Relaxed structures: TaNbAsP

The amount of Ti in TaNbAsP was varied, by putting it in place of one Nb atom (next to 6 P) in cells of 32 and 16 atoms. In each cell the atoms and the lattice relaxed.

TaNbAsP (Pmm2), relaxed in PBE (VASP):
{"group": "Pmm2", "cell": {"a": 3.396, "b": 3.409, "c": 11.604}, "sites": [["As", "1c", 0.5, 0, 0.1634], ["As", "1d", 0.5, 0.5, 0.421], ["Nb", "1b", 0, 0.5, 0.2496], ["Nb", "1c", 0.5, 0, 0.7502], ["P", "1a", 0, 0, 0.9138], ["P", "1b", 0, 0.5, 0.671], ["Ta", "1a", 0, 0, 0.5096], ["Ta", "1d", 0.5, 0.5, 0.991]]}

TaNbAsP (Pmm2), relaxed in r2SCAN+rVV10 (VASP):
{"group": "Pmm2", "cell": {"a": 3.38, "b": 3.391, "c": 11.568}, "sites": [["As", "1c", 0.5, 0, 0.1634], ["As", "1d", 0.5, 0.5, 0.4209], ["Nb", "1b", 0, 0.5, 0.2498], ["Nb", "1c", 0.5, 0, 0.7503], ["P", "1a", 0, 0, 0.914], ["P", "1b", 0, 0.5, 0.6705], ["Ta", "1a", 0, 0, 0.5091], ["Ta", "1d", 0.5, 0.5, 0.9916]]}

Ti substituting for Nb (next to 6 P) in TaNbAsP (Pmm2), 12.5% Ti, relaxed in PBE (VASP):
{"group": "Fmm2", "cell": {"a": 6.802, "b": 13.569, "c": 23.265}, "sites": [["As", "4a", 0, 0, 0.2931], ["As", "4a", 0, 0, 0.7933], ["As", "8b", 0.25, 0.25, 0.1644], ["As", "8c", 0, 0.2499, 0.7934], ["As", "8d", 0.2499, 0, 0.1644], ["Nb", "4a", 0, 0, 0.4998], ["Nb", "8c", 0, 0.2493, 0.5003], ["Nb", "16e", 0.2499, 0.1251, 0.7499], ["P", "8c", 0, 0.1246, 0.9195], ["P", "8c", 0, 0.1247, 0.4181], ["P", "16e", 0.2491, 0.1241, 0.0393], ["Ta", "8b", 0.25, 0.25, 0.3795], ["Ta", "8c", 0, 0.1249, 0.12], ["Ta", "8c", 0, 0.1252, 0.6199], ["Ta", "8d", 0.249, 0, 0.3791], ["Ti", "4a", 0, 0, 0.0003]]}

Ti substituting for Nb (next to 6 P) in TaNbAsP (Pmm2), 25% Ti, relaxed in PBE (VASP):
16
Lattice="-3.3997 3.3902 0 3.3997 3.3902 0 0 -3.3902 -11.6369" pbc="T T T"
Ta -1.684 1.695 -11.536
Ta 1.684 1.695 -11.536
P 0 -0.004 -10.606
P 0 3.394 -10.606
Ti 0 -1.695 -8.711
Nb 0 1.695 -8.728
P -1.7 0 -7.818
P 1.7 0 -7.818
Ta 0 0.002 -5.943
Ta 0 3.388 -5.943
As -1.702 1.695 -4.903
As 1.702 1.695 -4.903
Nb -1.7 3.39 -2.913
Nb 1.7 3.39 -2.913
As 0 1.695 -1.894
As 0 5.085 -1.906

Ti substituting for Nb (next to 6 P) in TaNbAsP (Pmm2), 25% Ti, relaxed in r2SCAN+rVV10 (VASP):
16
Lattice="-3.3811 3.3745 0 3.3811 3.3745 0 0 -3.3745 -11.6007" pbc="T T T"
Ta -1.674 1.687 -11.507
Ta 1.674 1.687 -11.507
P 0 -0.003 -10.577
P 0 3.377 -10.577
Ti 0 -1.687 -8.684
Nb 0 1.687 -8.702
P -1.691 0 -7.785
P 1.691 0 -7.785
Ta 0 0.002 -5.919
Ta 0 3.373 -5.919
As -1.692 1.687 -4.887
As 1.692 1.687 -4.887
Nb -1.691 3.375 -2.906
Nb 1.691 3.375 -2.906
As 0 1.687 -1.889
As 0 5.062 -1.901
